Monoclinic GaAl2As2Sb from first principles

The starting structure is that of AlAs (F-43m), with 1/3 of the As replaced by Sb and 1/3 of the Al replaced by Ga in one ordered arrangement.

The geometry is from PBE (GPAW, 550 eV cutoff) under symmetry constraints. Single-point runs followed with the hybrid HSE06 (VASP). Values from the machine-learned potential PET-OMAD-S follow a separate relaxation.

Computing times, on virtual CPUs of a shared server
Method | k-points | One run
PBE (GPAW) | 7×7×5 | 6.1 min on 2 CPUs
HSE06 (VASP) | 4×4×3 | not given
PET-OMAD-S | n/a | under 1 s on 1 CPU
One run is the wall time to compute the 6-atom cell from scratch, at fixed geometry with those k-points, plus any analysis of its bands, orbitals and charges, which differs between methods.

Spin-orbit coupling is left out of the properties listed below, though the crystal holds Sb.

Property | PBE | HSE06 | PET-OMAD-S
Band gap (eV) | 0.69 | 1.47 | n/a
Formation energy (eV/atom) | −0.328 | n/a | −0.279
Volume per atom (Å³) | 25.71 | n/a | 24.75
Bulk modulus (GPa) | 59 | n/a | 59

In PBE the gap is direct; the valence edge is mainly Sb p and As p; the conduction edge is mainly As s and Ga s.

At 0 K, PBE finds no imaginary vibration at the zone centre.

The crystal is monoclinic (Cm). Its primitive cell in JSON:
{"lattice_angstrom": [[6.9135, -2.0891, 0.0047], [6.9135, 2.0891, 0.0047], [-2.5104, 0.0, 5.3381]], "species": ["Al", "Al", "Ga", "As", "As", "Sb"], "fractional": [[0.9914, 0.9914, 0.9788], [0.6669, 0.6669, 0.691], [0.3414, 0.3414, 0.3309], [0.4988, 0.4988, 0.7505], [0.8353, 0.8353, 0.0837], [0.1662, 0.1662, 0.4151]]}